Relaxed structures: AuScF4

In AuScF4, every Sc atom was replaced by Ga or In. Each began in the structure of AuScF4, and the atoms and the lattice relaxed within its symmetry.

AuScF4 (Cmmm), unstable to distortion according to a learned potential, relaxed in PBE+D3(BJ):
{"group": "Cmmm", "cell": {"a": 7.711, "b": 8.144, "c": 3.193}, "sites": [["Au", "2c", 0, 0.5, 0.5], ["F", "4g", 0.2423, 0.5, 0], ["F", "4j", 0, 0.1595, 0.5], ["Sc", "2a", 0, 0, 0]]}

AuScF4 (Cmmm), unstable to distortion according to a learned potential, relaxed in r2SCAN+D3(BJ)-ATM:
{"group": "Cmmm", "cell": {"a": 7.644, "b": 8.027, "c": 3.171}, "sites": [["Au", "2c", 0, 0.5, 0.5], ["F", "4g", 0.2416, 0.5, 0], ["F", "4j", 0, 0.1609, 0.5], ["Sc", "2a", 0, 0, 0]]}

AuGaF4 (Cmmm), unstable to distortion according to a learned potential, relaxed in PBE+D3(BJ):
{"group": "Cmmm", "cell": {"a": 7.664, "b": 8.052, "c": 2.969}, "sites": [["Au", "2c", 0, 0.5, 0.5], ["F", "4g", 0.2436, 0, 0], ["F", "4j", 0, 0.159, 0.5], ["Ga", "2a", 0, 0, 0]]}

AuGaF4 (Cmmm), unstable to distortion according to a learned potential, relaxed in r2SCAN+D3(BJ)-ATM:
{"group": "Cmmm", "cell": {"a": 7.59, "b": 7.929, "c": 2.922}, "sites": [["Au", "2c", 0, 0.5, 0.5], ["F", "4g", 0.2425, 0, 0], ["F", "4j", 0, 0.1591, 0.5], ["Ga", "2a", 0, 0, 0]]}

AuInF4 (Cmmm), unstable to distortion according to a learned potential, relaxed in PBE+D3(BJ):
{"group": "Cmmm", "cell": {"a": 7.679, "b": 8.126, "c": 3.347}, "sites": [["Au", "2c", 0, 0.5, 0.5], ["F", "4g", 0.2314, 0.5, 0], ["F", "4j", 0, 0.166, 0.5], ["In", "2a", 0, 0, 0]]}

AuInF4 (Cmmm), unstable to distortion according to a learned potential, relaxed in r2SCAN+D3(BJ)-ATM:
{"group": "Cmmm", "cell": {"a": 7.644, "b": 8.02, "c": 3.29}, "sites": [["Au", "2c", 0, 0.5, 0.5], ["F", "4g", 0.2337, 0.5, 0], ["F", "4j", 0, 0.1665, 0.5], ["In", "2a", 0, 0, 0]]}

AuGaF4 (Cmmm), held on the lattice of AuScF4, relaxed in PBE+D3(BJ):
{"group": "Cmmm", "cell": {"a": 7.711, "b": 8.144, "c": 3.193}, "sites": [["Au", "2c", 0, 0.5, 0.5], ["F", "4g", 0.2426, 0, 0], ["F", "4j", 0, 0.1524, 0.5], ["Ga", "2a", 0, 0, 0]]}

AuGaF4 (Cmmm), held on the lattice of AuScF4, relaxed in r2SCAN+D3(BJ)-ATM:
{"group": "Cmmm", "cell": {"a": 7.645, "b": 8.023, "c": 3.171}, "sites": [["Au", "2c", 0, 0.5, 0.5], ["F", "4g", 0.2412, 0, 0], ["F", "4j", 0, 0.1519, 0.5], ["Ga", "2a", 0, 0, 0]]}
